Relaxed structures: Pb4GeTe5

Films of Pb4GeTe5 with (11-20) faces were cut to different thicknesses. Each has the bulk's composition, and bare surfaces. Indices refer to the conventional cell of the ordered crystal (R-3m). On the cubic axes of the simpler crystal in which Ge and Pb aren't told apart, (11-20) is of the type {110}. The in-plane lattice was held at the bulk's, and all atoms relaxed.

The (11-20) surface of Pb4GeTe5 (R-3m), 4.5 Å film, relaxed in r2SCAN (VASP):
20
Lattice="18.8298 -0.0019 0 -1.0893 7.7713 0 0 0 15.2333" pbc="T T F"
Te 9.415 -0.001 6.405
Te 12.878 3.154 6.434
Te 4.863 4.615 6.434
Te 1.422 1.534 6.458
Te 16.318 6.236 6.458
Pb 15.129 0.802 6.796
Pb 2.611 6.967 6.796
Pb 7.147 2.314 6.856
Pb 10.594 5.456 6.856
Ge -0.545 3.886 6.98
Ge 0 0 8.253
Pb 11.138 1.57 8.377
Pb 3.156 3.082 8.438
Pb 14.585 4.688 8.438
Pb 6.602 6.199 8.377
Te 5.408 0.73 8.799
Te 16.863 2.35 8.775
Te 8.87 3.885 8.828
Te 0.878 5.419 8.775
Te 12.333 7.04 8.799

The (11-20) surface of Pb4GeTe5 (R-3m), 4.5 Å film, relaxed in PBEsol (Quantum ESPRESSO):
20
Lattice="18.5581 -0.0005 0 -1.073 7.6549 0 0 0 15.2333" pbc="T T F"
Te 9.279 0 6.345
Te 1.397 1.521 6.427
Te 12.69 3.107 6.374
Te 4.795 4.547 6.374
Te 16.088 6.133 6.427
Pb 14.904 0.778 6.842
Pb 2.581 6.876 6.842
Pb 7.045 2.28 6.914
Pb 10.44 5.375 6.914
Ge -0.537 3.827 6.997
Ge 0 0 8.237
Pb 10.976 1.547 8.319
Pb 6.509 6.107 8.319
Pb 3.118 3.049 8.391
Pb 14.367 4.606 8.391
Te 16.625 2.306 8.806
Te 0.86 5.349 8.806
Te 5.331 0.72 8.859
Te 8.743 3.827 8.889
Te 12.154 6.935 8.859

The (11-20) surface of Pb4GeTe5 (R-3m), 6.7 Å film, relaxed in r2SCAN (VASP):
30
Lattice="18.8298 -0.0019 0 -1.0893 7.7713 0 0 0 17.4667" pbc="T T F"
Te 9.415 -0.001 6.502
Pb 14.936 0.929 6.543
Te 12.869 3.084 6.452
Te 4.871 4.685 6.452
Pb 2.805 6.841 6.543
Te 1.318 1.629 6.584
Pb 7.255 2.206 6.607
Pb 10.485 5.563 6.607
Te 16.422 6.14 6.584
Ge -0.545 3.886 6.873
Ge 0 0 8.733
Te 5.476 0.795 8.733
Pb 11.237 1.619 8.733
Te 16.761 2.266 8.733
Pb 3.026 3.04 8.733
Te 8.87 3.885 8.733
Pb 14.715 4.73 8.733
Te 0.98 5.504 8.733
Pb 6.503 6.15 8.733
Te 12.264 6.974 8.733
Ge -0.545 3.886 10.593
Pb 14.936 0.929 10.924
Te 1.318 1.629 10.883
Pb 7.255 2.206 10.86
Pb 10.485 5.563 10.86
Te 16.422 6.14 10.883
Pb 2.805 6.841 10.924
Te 9.415 -0.001 10.965
Te 12.869 3.084 11.015
Te 4.871 4.685 11.015

The (11-20) surface of Pb4GeTe5 (R-3m), 6.7 Å film, relaxed in PBEsol (Quantum ESPRESSO):
30
Lattice="18.5581 -0.0005 0 -1.073 7.6549 0 0 0 17.4667" pbc="T T F"
Te 9.279 0 6.529
Te 12.676 3.03 6.499
Te 4.809 4.624 6.499
Pb 14.823 0.796 6.582
Te 1.351 1.569 6.638
Pb 7.08 2.261 6.619
Pb 10.405 5.394 6.619
Te 16.134 6.085 6.638
Pb 2.662 6.858 6.582
Ge -0.537 3.827 6.868
Ge 0 0 8.733
Te 5.363 0.784 8.733
Pb 11.005 1.539 8.733
Te 16.553 2.226 8.733
Pb 3.099 3.091 8.733
Te 8.743 3.827 8.733
Pb 14.387 4.563 8.733
Te 0.932 5.428 8.733
Pb 6.48 6.116 8.733
Te 12.122 6.87 8.733
Ge -0.537 3.827 10.599
Te 1.351 1.569 10.828
Pb 7.08 2.261 10.848
Pb 10.405 5.394 10.848
Te 16.134 6.085 10.828
Te 9.279 0 10.937
Pb 14.823 0.796 10.885
Pb 2.662 6.858 10.885
Te 12.676 3.03 10.968
Te 4.809 4.624 10.968

The (11-20) surface of Pb4GeTe5 (R-3m), 8.9 Å film, relaxed in r2SCAN (VASP):
40
Lattice="18.8298 -0.0019 0 -1.0893 7.7713 0 0 0 19.7" pbc="T T F"
Te 9.415 -0.001 6.253
Te 12.855 3.119 6.253
Te 4.886 4.651 6.253
Te 1.4 1.543 6.368
Te 16.34 6.227 6.368
Pb 15.123 0.79 6.643
Pb 2.617 6.979 6.643
Pb 7.159 2.333 6.667
Pb 10.582 5.436 6.667
Ge -0.545 3.886 6.911
Ge 0 0 8.181
Pb 11.133 1.556 8.276
Pb 3.189 3.134 8.323
Pb 14.551 4.635 8.323
Pb 6.607 6.213 8.276
Te 5.433 0.765 8.652
Te 16.828 2.315 8.678
Te 8.87 3.885 8.683
Te 0.912 5.455 8.678
Te 12.307 7.004 8.652
Te 9.415 -0.001 11.017
Te 1.457 1.569 11.021
Te 12.852 3.118 11.048
Te 4.889 4.651 11.048
Te 16.284 6.2 11.021
Pb 15.096 0.749 11.377
Pb 7.152 2.328 11.424
Pb 10.589 5.442 11.424
Pb 2.645 7.02 11.377
Ge -0.545 3.886 11.519
Ge 0 0 12.789
Pb 11.127 1.551 13.033
Pb 6.614 6.219 13.033
Pb 3.162 3.093 13.057
Pb 14.579 4.676 13.057
Te 16.885 2.341 13.332
Te 0.855 5.428 13.332
Te 5.431 0.765 13.447
Te 8.87 3.885 13.447
Te 12.31 7.004 13.447

The (11-20) surface of Pb4GeTe5 (R-3m), 8.9 Å film, relaxed in PBEsol (Quantum ESPRESSO):
40
Lattice="18.5581 -0.0005 0 -1.073 7.6549 0 0 0 19.7" pbc="T T F"
Te 9.279 0 6.276
Te 12.667 3.057 6.272
Te 4.818 4.597 6.272
Te 1.358 1.52 6.451
Te 16.127 6.134 6.451
Pb 14.917 0.773 6.789
Pb 7.06 2.308 6.775
Pb 10.425 5.347 6.775
Pb 2.568 6.881 6.789
Ge -0.537 3.827 7.029
Ge 0 0 8.321
Pb 10.971 1.531 8.305
Pb 6.514 6.123 8.305
Pb 3.157 3.103 8.352
Pb 14.328 4.552 8.352
Te 5.366 0.769 8.774
Te 16.598 2.281 8.832
Te 8.743 3.827 8.805
Te 0.887 5.373 8.832
Te 12.119 6.885 8.774
Te 9.279 0 10.895
Te 1.424 1.546 10.868
Te 12.656 3.058 10.926
Te 4.829 4.597 10.926
Te 16.061 6.109 10.868
Pb 14.864 0.724 11.348
Pb 2.621 6.93 11.348
Pb 7.051 2.296 11.395
Ge -0.537 3.827 11.379
Pb 10.434 5.359 11.395
Ge 0 0 12.671
Pb 10.961 1.519 12.925
Pb 3.104 3.054 12.911
Pb 14.381 4.6 12.911
Pb 6.524 6.135 12.925
Te 16.663 2.307 13.249
Te 0.822 5.347 13.249
Te 5.355 0.77 13.428
Te 8.743 3.827 13.424
Te 12.13 6.885 13.428
